Computed properties of Ti2GeO6 (P-31m)

Ti2GeO6 was derived from Ti2SnO6 (P-31m) by replacing Sn by Ge.

Structure relaxed by HSE06 in our DFT code. Also run on that structure: PBEsol+U (Quantum ESPRESSO; U = 2 eV on Ti 3d with ortho-atomic projectors). Relaxed separately: r2SCAN (our DFT code) and the machine-learned potential MACE-MPA-0.

Computing times, on virtual CPUs of a shared AMD EPYC server
Method | k-points | One run
HSE06 (our DFT code) | 6×6×5 | 36 s on 2 CPUs
HSE06 (VASP) | 4×4×4 | not given
r2SCAN (our DFT code) | 6×6×5 | 17 s on 1 CPU
PBEsol+U (Quantum ESPRESSO) | 6×6×5 | not given
revTPSS (VASP) | 6×6×5 | not given
TASK (GPAW) | 6×6×5 | not given
HSE06+BSE (VASP) | 7×7×7 | not given
MACE-MPA-0 | n/a | under 1 s on 1 CPU
One run is the wall time to compute the 9-atom cell from scratch, at fixed geometry with those k-points, plus any analysis of its bands, orbitals and charges, which differs between methods. Semilocal runs correct the energies, forces and stresses of HSE06 (VASP) for a coarse k-mesh, and a single run's time leaves them out. The time of a method with +BSE in its name includes its semilocal bands and screening, but not the run whose gap it borrows.

The crystal is trigonal (P-31m). Its primitive cell in extended XYZ format, in Å:
9
Lattice="4.8809 0 0 -2.4404 4.227 0 0 0 4.2193" pbc="T T T"
O 1.6 0 1.04
O 3.281 0 3.179
O -0.8 1.386 1.04
O -1.64 2.841 3.179
O 1.64 2.841 1.04
O 0.8 1.386 3.179
Ti 0 2.818 0
Ti 2.44 1.409 0
Ge 0 0 2.11

Ti has 6 O at 1.94 Å; Ge has 6 O at 1.92 Å.

Property | Method and value
Band gap (eV) | HSE06 gives 2.84, r2SCAN gives 1.76, PBEsol+U gives 1.52
Formation energy (eV/atom) | HSE06 gives −2.556, r2SCAN gives −2.692, MACE-MPA-0 gives −2.586
Volume per atom (Å³) | HSE06 gives 9.67, r2SCAN gives 9.75, MACE-MPA-0 gives 10.14
Bulk modulus (GPa) | MACE-MPA-0 gives 210
Harmonic-mean electron mass (m_e) | r2SCAN gives 0.839
Harmonic-mean hole mass (m_e) | r2SCAN gives 1.00

In HSE06 the gap is indirect; the valence edge is mainly O p. The hybrid M08-SO in the program VASP has no result, as it failed a test of convergence. Excitons were added by the Bethe-Salpeter equation (HSE06+BSE, in VASP), on r2SCAN bands moved rigidly to the gap of HSE06. In tests, such excitons' binding energies lay 10 to 90% above those of published calculations. The ions are held still. In a polar crystal their screening weakens the real binding, at times severalfold if it is well under 1 eV. The equation's k-mesh and limited bands can put its refractive index 5% off, or 10% near the absorption edge. HSE06's gap is often 1 to 3 eV too narrow in a wide-gap crystal, and about 1 eV in a thin film, which puts the excitons too low by as much, and an index up to 15% too high. In HSE06+BSE, the lowest direct exciton's binding energy is 0.37 eV and the mean refractive index at 589 nm is 2.59. The binding energy counts from the smallest direct gap, and that exciton is dark or weak.

At 0 K, PBEsol in the program VASP finds it unstable, with imaginary vibration at the zone centre (down to 52i cm⁻¹).